Relaxed structures: GaAl3P2Sb2

A uniaxial stress strained GaAl3P2Sb2 along [001]. Positive strain is tensile. Indices refer to the conventional cell of the ordered crystal (P-4m2). The atoms and the rest of the lattice relaxed, so that the only stress is the imposed one.

GaAl3P2Sb2 (P-4m2), relaxed in r2SCAN (our DFT code):
{"group": "P-4m2", "cell": {"a": 4.12, "c": 11.557}, "sites": [["Al", "1c", 0.5, 0.5, 0.5], ["Al", "2e", 0, 0, 0.2777], ["Ga", "1b", 0.5, 0.5, 0], ["P", "2g", 0, 0.5, 0.3894], ["Sb", "2g", 0, 0.5, 0.8625]]}

GaAl3P2Sb2 (P-4m2), relaxed in PBEsol (our DFT code):
{"group": "P-4m2", "cell": {"a": 4.114, "c": 11.498}, "sites": [["Al", "1c", 0.5, 0.5, 0.5], ["Al", "2e", 0, 0, 0.2783], ["Ga", "1b", 0.5, 0.5, 0], ["P", "2g", 0, 0.5, 0.3897], ["Sb", "2g", 0, 0.5, 0.8624]]}

GaAl3P2Sb2 (P-4m2), relaxed in r2SCAN+D4+SOC (our DFT code):
{"group": "P-4m2", "cell": {"a": 4.106, "c": 11.512}, "sites": [["Al", "1c", 0.5, 0.5, 0.5], ["Al", "2e", 0, 0, 0.2779], ["Ga", "1b", 0.5, 0.5, 0], ["P", "2g", 0, 0.5, 0.3895], ["Sb", "2g", 0, 0.5, 0.8624]]}

GaAl3P2Sb2 (P-4m2), relaxed in MS-B86bl (VASP):
{"group": "P-4m2", "cell": {"a": 4.135, "c": 11.633}, "sites": [["Al", "1c", 0.5, 0.5, 0.5], ["Al", "2e", 0, 0, 0.2778], ["Ga", "1b", 0.5, 0.5, 0], ["P", "2g", 0, 0.5, 0.3894], ["Sb", "2g", 0, 0.5, 0.8629]]}

GaAl3P2Sb2 (P-4m2), relaxed in rev-vdW-DF2 (CP2K):
{"group": "P-4m2", "cell": {"a": 4.151, "c": 11.635}, "sites": [["Al", "1c", 0.5, 0.5, 0.5], ["Al", "2e", 0, 0, 0.2789], ["Ga", "1b", 0.5, 0.5, 0], ["P", "2g", 0, 0.5, 0.3902], ["Sb", "2g", 0, 0.5, 0.8609]]}

GaAl3P2Sb2 (P-4m2), -1% uniaxial strain along [001], relaxed in r2SCAN (our DFT code):
{"group": "P-4m2", "cell": {"a": 4.133, "c": 11.441}, "sites": [["Al", "1c", 0.5, 0.5, 0.5], ["Al", "2e", 0, 0, 0.2782], ["Ga", "1b", 0.5, 0.5, 0], ["P", "2g", 0, 0.5, 0.3897], ["Sb", "2g", 0, 0.5, 0.8623]]}

GaAl3P2Sb2 (P-4m2), -1% uniaxial strain along [001], relaxed in PBEsol (our DFT code):
{"group": "P-4m2", "cell": {"a": 4.127, "c": 11.383}, "sites": [["Al", "1c", 0.5, 0.5, 0.5], ["Al", "2e", 0, 0, 0.2788], ["Ga", "1b", 0.5, 0.5, 0], ["P", "2g", 0, 0.5, 0.3901], ["Sb", "2g", 0, 0.5, 0.8621]]}

GaAl3P2Sb2 (P-4m2), -1% uniaxial strain along [001], relaxed in r2SCAN+D4+SOC (our DFT code):
{"group": "P-4m2", "cell": {"a": 4.119, "c": 11.396}, "sites": [["Al", "1c", 0.5, 0.5, 0.5], ["Al", "2e", 0, 0, 0.2783], ["Ga", "1b", 0.5, 0.5, 0], ["P", "2g", 0, 0.5, 0.3898], ["Sb", "2g", 0, 0.5, 0.8622]]}

GaAl3P2Sb2 (P-4m2), -1% uniaxial strain along [001], relaxed in MS-B86bl (VASP):
{"group": "P-4m2", "cell": {"a": 4.148, "c": 11.517}, "sites": [["Al", "1c", 0.5, 0.5, 0.5], ["Al", "2e", 0, 0, 0.2782], ["Ga", "1b", 0.5, 0.5, 0], ["P", "2g", 0, 0.5, 0.3897], ["Sb", "2g", 0, 0.5, 0.8627]]}

GaAl3P2Sb2 (P-4m2), -1% uniaxial strain along [001], relaxed in rev-vdW-DF2 (CP2K):
{"group": "P-4m2", "cell": {"a": 4.164, "c": 11.519}, "sites": [["Al", "1c", 0.5, 0.5, 0.5], ["Al", "2e", 0, 0, 0.2793], ["Ga", "1b", 0.5, 0.5, 0], ["P", "2g", 0, 0.5, 0.3905], ["Sb", "2g", 0, 0.5, 0.8607]]}

GaAl3P2Sb2 (P-4m2), +1% uniaxial strain along [001], relaxed in r2SCAN (our DFT code):
{"group": "P-4m2", "cell": {"a": 4.107, "c": 11.673}, "sites": [["Al", "1c", 0.5, 0.5, 0.5], ["Al", "2e", 0, 0, 0.2773], ["Ga", "1b", 0.5, 0.5, 0], ["P", "2g", 0, 0.5, 0.3891], ["Sb", "2g", 0, 0.5, 0.8627]]}

GaAl3P2Sb2 (P-4m2), +1% uniaxial strain along [001], relaxed in PBEsol (our DFT code):
{"group": "P-4m2", "cell": {"a": 4.1, "c": 11.613}, "sites": [["Al", "1c", 0.5, 0.5, 0.5], ["Al", "2e", 0, 0, 0.2778], ["Ga", "1b", 0.5, 0.5, 0], ["P", "2g", 0, 0.5, 0.3894], ["Sb", "2g", 0, 0.5, 0.8627]]}

GaAl3P2Sb2 (P-4m2), +1% uniaxial strain along [001], relaxed in r2SCAN+D4+SOC (our DFT code):
{"group": "P-4m2", "cell": {"a": 4.093, "c": 11.626}, "sites": [["Al", "1c", 0.5, 0.5, 0.5], ["Al", "2e", 0, 0, 0.2775], ["Ga", "1b", 0.5, 0.5, 0], ["P", "2g", 0, 0.5, 0.3892], ["Sb", "2g", 0, 0.5, 0.8627]]}

GaAl3P2Sb2 (P-4m2), +1% uniaxial strain along [001], relaxed in MS-B86bl (VASP):
{"group": "P-4m2", "cell": {"a": 4.126, "c": 11.75}, "sites": [["Al", "1c", 0.5, 0.5, 0.5], ["Al", "2e", 0, 0, 0.2774], ["Ga", "1b", 0.5, 0.5, 0], ["P", "2g", 0, 0.5, 0.3891], ["Sb", "2g", 0, 0.5, 0.8632]]}

GaAl3P2Sb2 (P-4m2), +1% uniaxial strain along [001], relaxed in rev-vdW-DF2 (CP2K):
{"group": "P-4m2", "cell": {"a": 4.138, "c": 11.751}, "sites": [["Al", "1c", 0.5, 0.5, 0.5], ["Al", "2e", 0, 0, 0.2785], ["Ga", "1b", 0.5, 0.5, 0], ["P", "2g", 0, 0.5, 0.3899], ["Sb", "2g", 0, 0.5, 0.8612]]}

GaAl3P2Sb2 (P-4m2), +2% uniaxial strain along [001], relaxed in r2SCAN (our DFT code):
{"group": "P-4m2", "cell": {"a": 4.095, "c": 11.788}, "sites": [["Al", "1c", 0.5, 0.5, 0.5], ["Al", "2e", 0, 0, 0.2769], ["Ga", "1b", 0.5, 0.5, 0], ["P", "2g", 0, 0.5, 0.3889], ["Sb", "2g", 0, 0.5, 0.863]]}

GaAl3P2Sb2 (P-4m2), +2% uniaxial strain along [001], relaxed in PBEsol (our DFT code):
{"group": "P-4m2", "cell": {"a": 4.087, "c": 11.728}, "sites": [["Al", "1c", 0.5, 0.5, 0.5], ["Al", "2e", 0, 0, 0.2774], ["Ga", "1b", 0.5, 0.5, 0], ["P", "2g", 0, 0.5, 0.3891], ["Sb", "2g", 0, 0.5, 0.8629]]}

GaAl3P2Sb2 (P-4m2), +2% uniaxial strain along [001], relaxed in r2SCAN+D4+SOC (our DFT code):
{"group": "P-4m2", "cell": {"a": 4.081, "c": 11.741}, "sites": [["Al", "1c", 0.5, 0.5, 0.5], ["Al", "2e", 0, 0, 0.2771], ["Ga", "1b", 0.5, 0.5, 0], ["P", "2g", 0, 0.5, 0.3889], ["Sb", "2g", 0, 0.5, 0.8629]]}

GaAl3P2Sb2 (P-4m2), +2% uniaxial strain along [001], relaxed in MS-B86bl (VASP):
{"group": "P-4m2", "cell": {"a": 4.113, "c": 11.866}, "sites": [["Al", "1c", 0.5, 0.5, 0.5], ["Al", "2e", 0, 0, 0.2771], ["Ga", "1b", 0.5, 0.5, 0], ["P", "2g", 0, 0.5, 0.3889], ["Sb", "2g", 0, 0.5, 0.8633]]}

GaAl3P2Sb2 (P-4m2), +2% uniaxial strain along [001], relaxed in rev-vdW-DF2 (CP2K):
{"group": "P-4m2", "cell": {"a": 4.125, "c": 11.868}, "sites": [["Al", "1c", 0.5, 0.5, 0.5], ["Al", "2e", 0, 0, 0.2781], ["Ga", "1b", 0.5, 0.5, 0], ["P", "2g", 0, 0.5, 0.3897], ["Sb", "2g", 0, 0.5, 0.8614]]}

GaAl3P2Sb2 (P-4m2), +2% uniaxial strain along [001], other dimensions held, relaxed in r2SCAN (our DFT code):
{"group": "P-4m2", "cell": {"a": 4.12, "c": 11.788}, "sites": [["Al", "1c", 0.5, 0.5, 0.5], ["Al", "2e", 0, 0, 0.277], ["Ga", "1b", 0.5, 0.5, 0], ["P", "2g", 0, 0.5, 0.389], ["Sb", "2g", 0, 0.5, 0.8629]]}

GaAl3P2Sb2 (P-4m2), +2% uniaxial strain along [001], other dimensions held, relaxed in PBEsol (our DFT code):
{"group": "P-4m2", "cell": {"a": 4.114, "c": 11.728}, "sites": [["Al", "1c", 0.5, 0.5, 0.5], ["Al", "2e", 0, 0, 0.2774], ["Ga", "1b", 0.5, 0.5, 0], ["P", "2g", 0, 0.5, 0.3892], ["Sb", "2g", 0, 0.5, 0.8628]]}

GaAl3P2Sb2 (P-4m2), +2% uniaxial strain along [001], other dimensions held, relaxed in r2SCAN+D4+SOC (our DFT code):
{"group": "P-4m2", "cell": {"a": 4.106, "c": 11.741}, "sites": [["Al", "1c", 0.5, 0.5, 0.5], ["Al", "2e", 0, 0, 0.2771], ["Ga", "1b", 0.5, 0.5, 0], ["P", "2g", 0, 0.5, 0.389], ["Sb", "2g", 0, 0.5, 0.8628]]}

GaAl3P2Sb2 (P-4m2), +2% uniaxial strain along [001], other dimensions held, relaxed in MS-B86bl (VASP):
{"group": "P-4m2", "cell": {"a": 4.135, "c": 11.866}, "sites": [["Al", "1c", 0.5, 0.5, 0.5], ["Al", "2e", 0, 0, 0.2771], ["Ga", "1b", 0.5, 0.5, 0], ["P", "2g", 0, 0.5, 0.389], ["Sb", "2g", 0, 0.5, 0.8632]]}

GaAl3P2Sb2 (P-4m2), +2% uniaxial strain along [001], other dimensions held, relaxed in rev-vdW-DF2 (CP2K):
{"group": "P-4m2", "cell": {"a": 4.15, "c": 11.868}, "sites": [["Al", "1c", 0.5, 0.5, 0.5], ["Al", "2e", 0, 0, 0.2782], ["Ga", "1b", 0.5, 0.5, 0], ["P", "2g", 0, 0.5, 0.3897], ["Sb", "2g", 0, 0.5, 0.8613]]}
